Crystal record: Hf3W3C5N (P31m)

This crystal was derived from HfWN2 (P-6m2; itself made from NbN by substitution) by replacing 83.3% of the N by C in an ordered pattern.

How was it computed?
Structure relaxed by LDA in a DFT program. Relaxed separately: the machine-learned potential PET-OMAD-S and r2SCAN.

Computing times, on virtual CPUs of a shared Intel Xeon (Granite Rapids) server
Method | k-points | One run
LDA | 8×8×6 | 2.1 min on 1 CPU
r2SCAN | 8×8×6 | 75 s on 1 CPU
PET-OMAD-S | n/a | under 1 s on 1 CPU
One run is the wall time to compute the 12-atom cell from scratch, at fixed geometry with those k-points, plus any analysis of its bands, orbitals and charges, which differs between methods.

The density of states is a broadened average over interpolated bands, and can be 20% or more from the value at the Fermi level itself. The formation energy's elemental references include diamond-cubic C.

Where are the atoms?
The crystal is trigonal (P31m). Its primitive cell in extended XYZ format, in Å:
12
Lattice="-4.479 0 2.5859 -4.479 0 -2.5859 0 -5.7029 0" pbc="T T T"
C -1.493 -4.166 0.862
C -4.479 -4.166 0.862
C -2.986 -4.175 -1.724
C -1.493 -1.533 0.862
C -4.479 -1.533 0.862
N -2.986 -1.518 -1.724
Hf -4.478 -0.001 -0.862
Hf -7.465 -0.001 -0.861
Hf -1.494 -0.001 -0.862
W -4.478 -2.856 -0.863
W -7.465 -2.856 -0.86
W -1.494 -2.856 -0.863

What does the calculation predict?
Formation energy (eV/atom): LDA gives −0.400, PET-OMAD-S gives −0.406, r2SCAN gives −0.363
Volume per atom (Å³): LDA gives 11.01, PET-OMAD-S gives 11.28, r2SCAN gives 11.41
Bulk modulus (GPa): PET-OMAD-S gives 272
Density of states within 0.4 eV of E_F (states/eV per atom): LDA gives 0.49, r2SCAN gives 0.47

It has no band gap in LDA, and the states at the Fermi level are mainly Hf d and W d.

What is known of its stability?
At 0 K, PET-OMAD-S finds no imaginary vibration in a supercell of 48 atoms. Its LDA energy of mixing from HfWN2 and HfWC2 in the P-6m2 structure is −36 meV/atom.